Relaxed structures: LaCuOTe

The amount of Mg in LaCuOTe was varied, by putting it in place of one Cu atom in cells of 32 and 16 atoms. In each cell the atoms and the lattice relaxed.

Mg substituting for Cu in LaCuOTe (P4/nmm), 12.5% Mg, spin-polarized, relaxed in PBE (VASP):
{"group": "I-4m2", "cell": {"a": 8.396, "c": 19.173}, "sites": [["Cu", "2b", 0, 0, 0.5], ["Cu", "4f", 0, 0.5, 0.008], ["Cu", "8g", 0.2427, 0.2427, 0.5], ["La", "8i", 0, 0.2477, 0.69], ["La", "8i", 0, 0.2521, 0.1874], ["Mg", "2a", 0, 0, 0], ["O", "2c", 0, 0.5, 0.25], ["O", "2d", 0, 0.5, 0.75], ["O", "4e", 0, 0, 0.2472], ["O", "8h", 0.249, 0.251, 0.25], ["Te", "8i", 0, 0.2456, 0.4105], ["Te", "8i", 0, 0.2606, 0.9124]]}

Mg substituting for Cu in LaCuOTe (P4/nmm), 25% Mg, relaxed in PBE (VASP):
{"group": "I-42m", "cell": {"a": 5.949, "c": 19.482}, "sites": [["Cu", "2b", 0, 0, 0.5], ["Cu", "4c", 0, 0.5, 0], ["La", "8i", 0.2493, 0.2493, 0.1904], ["Mg", "2a", 0, 0, 0], ["O", "4d", 0, 0.5, 0.25], ["O", "4e", 0, 0, 0.2499], ["Te", "8i", 0.2436, 0.2436, 0.4103]]}
